Relaxed structures: MnSn2

In MnSn2, one Sn atom in 16 was replaced by Be, Y or Lu. All runs used one cell of 24 atoms, in which the atoms and the lattice relaxed.

MnSn2 (I4/mcm), spin-polarized, relaxed in HSE06:
{"group": "I4/mcm", "cell": {"a": 6.905, "c": 5.706}, "sites": [["Mn", "4a", 0, 0, 0.25], ["Sn", "8h", 0.1594, 0.3406, 0]]}

MnSn2 (I4/mcm), spin-polarized, relaxed in HSE03:
{"group": "I4/mcm", "cell": {"a": 6.907, "c": 5.719}, "sites": [["Mn", "4a", 0, 0, 0.25], ["Sn", "8h", 0.1597, 0.3403, 0]]}

Be substituting for Sn in MnSn2 (I4/mcm), 1 in 16, spin-polarized, relaxed in r2SCAN:
{"group": "Imm2", "cell": {"a": 9.467, "b": 11.298, "c": 9.617}, "sites": [["Be", "2a", 0, 0, 0.714], ["Mn", "8e", 0.2388, 0.1246, 0.7559], ["Mn", "8e", 0.25, 0.3691, 0.753], ["Sn", "2a", 0, 0, 0.2007], ["Sn", "2b", 0, 0.5, 0.2067], ["Sn", "2b", 0, 0.5, 0.7907], ["Sn", "4c", 0.1817, 0, 0.5019], ["Sn", "4c", 0.2316, 0.5, 0.5016], ["Sn", "4d", 0, 0.2426, 0.6618], ["Sn", "4d", 0, 0.2564, 0.35], ["Sn", "8e", 0.1566, 0.2587, 0.0055]]}

Be substituting for Sn in MnSn2 (I4/mcm), 1 in 16, spin-polarized, relaxed in PBEsol:
{"group": "Imm2", "cell": {"a": 9.124, "b": 10.594, "c": 9.146}, "sites": [["Be", "2a", 0, 0, 0.7741], ["Mn", "8e", 0.2486, 0.1225, 0.7509], ["Mn", "8e", 0.25, 0.3742, 0.753], ["Sn", "2a", 0, 0, 0.1707], ["Sn", "2b", 0, 0.5, 0.1631], ["Sn", "2b", 0, 0.5, 0.8331], ["Sn", "4c", 0.1664, 0, 0.5019], ["Sn", "4c", 0.1727, 0.5, 0.4994], ["Sn", "4d", 0, 0.2413, 0.6741], ["Sn", "4d", 0, 0.2528, 0.3425], ["Sn", "8e", 0.1615, 0.2464, 0.0019]]}

Be substituting for Sn in MnSn2 (I4/mcm), 1 in 16, spin-polarized, relaxed in r2SCAN+rVV10:
{"group": "Imm2", "cell": {"a": 9.389, "b": 10.866, "c": 9.46}, "sites": [["Be", "2a", 0, 0, 0.7245], ["Mn", "8e", 0.2431, 0.125, 0.7535], ["Mn", "8e", 0.2496, 0.3737, 0.7553], ["Sn", "2a", 0, 0, 0.1778], ["Sn", "2b", 0, 0.5, 0.1721], ["Sn", "2b", 0, 0.5, 0.8324], ["Sn", "4c", 0.1696, 0, 0.5011], ["Sn", "4c", 0.1843, 0.5, 0.5002], ["Sn", "4d", 0, 0.2466, 0.6703], ["Sn", "4d", 0, 0.2561, 0.3469], ["Sn", "8e", 0.1597, 0.2493, 0.0053]]}

Be substituting for Sn in MnSn2 (I4/mcm), 1 in 16, spin-polarized, relaxed in HSE06:
{"group": "Imm2", "cell": {"a": 9.64, "b": 11.476, "c": 9.814}, "sites": [["Be", "2a", 0, 0, 0.7024], ["Mn", "8e", 0.2358, 0.1242, 0.7567], ["Mn", "8e", 0.2486, 0.3696, 0.755], ["Sn", "2a", 0, 0, 0.1928], ["Sn", "2b", 0, 0.5, 0.1958], ["Sn", "2b", 0, 0.5, 0.8128], ["Sn", "4c", 0.1725, 0, 0.4997], ["Sn", "4c", 0.215, 0.5, 0.5033], ["Sn", "4d", 0, 0.2474, 0.6586], ["Sn", "4d", 0, 0.2581, 0.3494], ["Sn", "8e", 0.1563, 0.2563, 0.0068]]}

Be substituting for Sn in MnSn2 (I4/mcm), 1 in 16, spin-polarized, relaxed in HSE03:
{"group": "Imm2", "cell": {"a": 9.642, "b": 11.475, "c": 9.803}, "sites": [["Be", "2a", 0, 0, 0.7054], ["Mn", "8e", 0.2361, 0.1238, 0.7561], ["Mn", "8e", 0.2484, 0.3703, 0.7556], ["Sn", "2a", 0, 0, 0.1875], ["Sn", "2b", 0, 0.5, 0.1862], ["Sn", "2b", 0, 0.5, 0.8249], ["Sn", "4c", 0.1695, 0, 0.4991], ["Sn", "4c", 0.2046, 0.5, 0.5031], ["Sn", "4d", 0, 0.2487, 0.6602], ["Sn", "4d", 0, 0.2584, 0.3483], ["Sn", "8e", 0.1572, 0.2543, 0.0069]]}

Y substituting for Sn in MnSn2 (I4/mcm), 1 in 16, spin-polarized, relaxed in r2SCAN:
{"group": "Imm2", "cell": {"a": 9.878, "b": 11.355, "c": 9.304}, "sites": [["Mn", "8e", 0.2323, 0.3648, 0.2311], ["Mn", "8e", 0.2499, 0.3783, 0.7665], ["Sn", "2a", 0, 0, 0.1906], ["Sn", "2b", 0, 0.5, 0.16], ["Sn", "2b", 0, 0.5, 0.8308], ["Sn", "4c", 0.1536, 0, 0.515], ["Sn", "4c", 0.1814, 0.5, 0.49], ["Sn", "4d", 0, 0.2516, 0.6655], ["Sn", "4d", 0, 0.2528, 0.3418], ["Sn", "8e", 0.1554, 0.2301, 0.9928], ["Y", "2a", 0, 0, 0.832]]}

Y substituting for Sn in MnSn2 (I4/mcm), 1 in 16, spin-polarized, relaxed in PBEsol:
{"group": "Imm2", "cell": {"a": 9.317, "b": 10.709, "c": 9.132}, "sites": [["Mn", "8e", 0.2395, 0.3685, 0.2458], ["Mn", "8e", 0.2493, 0.1232, 0.2515], ["Sn", "2a", 0, 0, 0.1835], ["Sn", "2b", 0, 0.5, 0.1592], ["Sn", "2b", 0, 0.5, 0.8325], ["Sn", "4c", 0.1663, 0, 0.5096], ["Sn", "4c", 0.1686, 0.5, 0.4929], ["Sn", "4d", 0, 0.2474, 0.6648], ["Sn", "4d", 0, 0.2509, 0.3388], ["Sn", "8e", 0.1625, 0.245, 0.9963], ["Y", "2a", 0, 0, 0.8381]]}

Y substituting for Sn in MnSn2 (I4/mcm), 1 in 16, spin-polarized, relaxed in r2SCAN+rVV10:
{"group": "Imm2", "cell": {"a": 9.787, "b": 11.242, "c": 9.265}, "sites": [["Mn", "8e", 0.2335, 0.3652, 0.2327], ["Mn", "8e", 0.2498, 0.1216, 0.2649], ["Sn", "2a", 0, 0, 0.1883], ["Sn", "2b", 0, 0.5, 0.1594], ["Sn", "2b", 0, 0.5, 0.8318], ["Sn", "4c", 0.1545, 0, 0.5141], ["Sn", "4c", 0.178, 0.5, 0.4906], ["Sn", "4d", 0, 0.2511, 0.6653], ["Sn", "4d", 0, 0.2524, 0.3416], ["Sn", "8e", 0.1562, 0.2318, 0.9934], ["Y", "2a", 0, 0, 0.8334]]}

Y substituting for Sn in MnSn2 (I4/mcm), 1 in 16, spin-polarized, relaxed in HSE06:
{"group": "Imm2", "cell": {"a": 10.066, "b": 11.615, "c": 9.479}, "sites": [["Mn", "8e", 0.2323, 0.366, 0.2291], ["Mn", "8e", 0.2487, 0.3776, 0.769], ["Sn", "2a", 0, 0, 0.184], ["Sn", "2b", 0, 0.5, 0.1603], ["Sn", "2b", 0, 0.5, 0.832], ["Sn", "4c", 0.1473, 0, 0.5152], ["Sn", "4c", 0.1853, 0.5, 0.492], ["Sn", "4d", 0, 0.249, 0.6637], ["Sn", "4d", 0, 0.2516, 0.3436], ["Sn", "8e", 0.1511, 0.2265, 0.9934], ["Y", "2a", 0, 0, 0.8285]]}

Y substituting for Sn in MnSn2 (I4/mcm), 1 in 16, spin-polarized, relaxed in HSE03:
{"group": "Imm2", "cell": {"a": 10.065, "b": 11.619, "c": 9.495}, "sites": [["Mn", "8e", 0.2323, 0.3663, 0.2299], ["Mn", "8e", 0.2487, 0.3776, 0.7682], ["Sn", "2a", 0, 0, 0.1827], ["Sn", "2b", 0, 0.5, 0.16], ["Sn", "2b", 0, 0.5, 0.8324], ["Sn", "4c", 0.1479, 0, 0.5149], ["Sn", "4c", 0.184, 0.5, 0.4922], ["Sn", "4d", 0, 0.2487, 0.6639], ["Sn", "4d", 0, 0.2509, 0.3434], ["Sn", "8e", 0.1517, 0.2272, 0.9935], ["Y", "2a", 0, 0, 0.8296]]}

Lu substituting for Sn in MnSn2 (I4/mcm), 1 in 16, spin-polarized, relaxed in r2SCAN:
{"group": "Imm2", "cell": {"a": 9.803, "b": 11.315, "c": 9.317}, "sites": [["Lu", "2a", 0, 0, 0.8309], ["Mn", "8e", 0.2352, 0.3663, 0.2334], ["Mn", "8e", 0.2499, 0.3779, 0.7653], ["Sn", "2a", 0, 0, 0.1827], ["Sn", "2b", 0, 0.5, 0.1605], ["Sn", "2b", 0, 0.5, 0.8313], ["Sn", "4c", 0.1541, 0, 0.5136], ["Sn", "4c", 0.1813, 0.5, 0.4906], ["Sn", "4d", 0, 0.2486, 0.6665], ["Sn", "4d", 0, 0.2521, 0.3416], ["Sn", "8e", 0.1558, 0.2314, 0.9938]]}

Lu substituting for Sn in MnSn2 (I4/mcm), 1 in 16, spin-polarized, relaxed in PBEsol:
{"group": "Imm2", "cell": {"a": 9.289, "b": 10.672, "c": 9.133}, "sites": [["Lu", "2a", 0, 0, 0.8371], ["Mn", "8e", 0.241, 0.3699, 0.2463], ["Mn", "8e", 0.2497, 0.1235, 0.2517], ["Sn", "2a", 0, 0, 0.1779], ["Sn", "2b", 0, 0.5, 0.1597], ["Sn", "2b", 0, 0.5, 0.8329], ["Sn", "4c", 0.1658, 0, 0.5086], ["Sn", "4c", 0.1692, 0.5, 0.4935], ["Sn", "4d", 0, 0.2458, 0.6659], ["Sn", "4d", 0, 0.2502, 0.3386], ["Sn", "8e", 0.1624, 0.2448, 0.9968]]}

Lu substituting for Sn in MnSn2 (I4/mcm), 1 in 16, spin-polarized, relaxed in r2SCAN+rVV10:
{"group": "Imm2", "cell": {"a": 9.711, "b": 11.188, "c": 9.28}, "sites": [["Lu", "2a", 0, 0, 0.8317], ["Mn", "8e", 0.2364, 0.3669, 0.2351], ["Mn", "8e", 0.2498, 0.122, 0.2635], ["Sn", "2a", 0, 0, 0.1807], ["Sn", "2b", 0, 0.5, 0.1598], ["Sn", "2b", 0, 0.5, 0.8323], ["Sn", "4c", 0.1551, 0, 0.5124], ["Sn", "4c", 0.1782, 0.5, 0.4915], ["Sn", "4d", 0, 0.2485, 0.6663], ["Sn", "4d", 0, 0.2521, 0.3415], ["Sn", "8e", 0.1567, 0.2333, 0.9944]]}

Lu substituting for Sn in MnSn2 (I4/mcm), 1 in 16, spin-polarized, relaxed in HSE06:
{"group": "Imm2", "cell": {"a": 10.028, "b": 11.585, "c": 9.486}, "sites": [["Lu", "2a", 0, 0, 0.8283], ["Mn", "8e", 0.2341, 0.367, 0.2309], ["Mn", "8e", 0.249, 0.3773, 0.7678], ["Sn", "2a", 0, 0, 0.179], ["Sn", "2b", 0, 0.5, 0.1599], ["Sn", "2b", 0, 0.5, 0.832], ["Sn", "4c", 0.1477, 0, 0.5144], ["Sn", "4c", 0.1856, 0.5, 0.4921], ["Sn", "4d", 0, 0.2475, 0.6647], ["Sn", "4d", 0, 0.2516, 0.3439], ["Sn", "8e", 0.1514, 0.2278, 0.994]]}

Lu substituting for Sn in MnSn2 (I4/mcm), 1 in 16, spin-polarized, relaxed in HSE03:
{"group": "Imm2", "cell": {"a": 10.025, "b": 11.589, "c": 9.504}, "sites": [["Lu", "2a", 0, 0, 0.8293], ["Mn", "8e", 0.2342, 0.3674, 0.2317], ["Mn", "8e", 0.249, 0.3774, 0.7669], ["Sn", "2a", 0, 0, 0.178], ["Sn", "2b", 0, 0.5, 0.1597], ["Sn", "2b", 0, 0.5, 0.8324], ["Sn", "4c", 0.1485, 0, 0.514], ["Sn", "4c", 0.1845, 0.5, 0.4923], ["Sn", "4d", 0, 0.2471, 0.6649], ["Sn", "4d", 0, 0.251, 0.3437], ["Sn", "8e", 0.152, 0.2287, 0.9941]]}
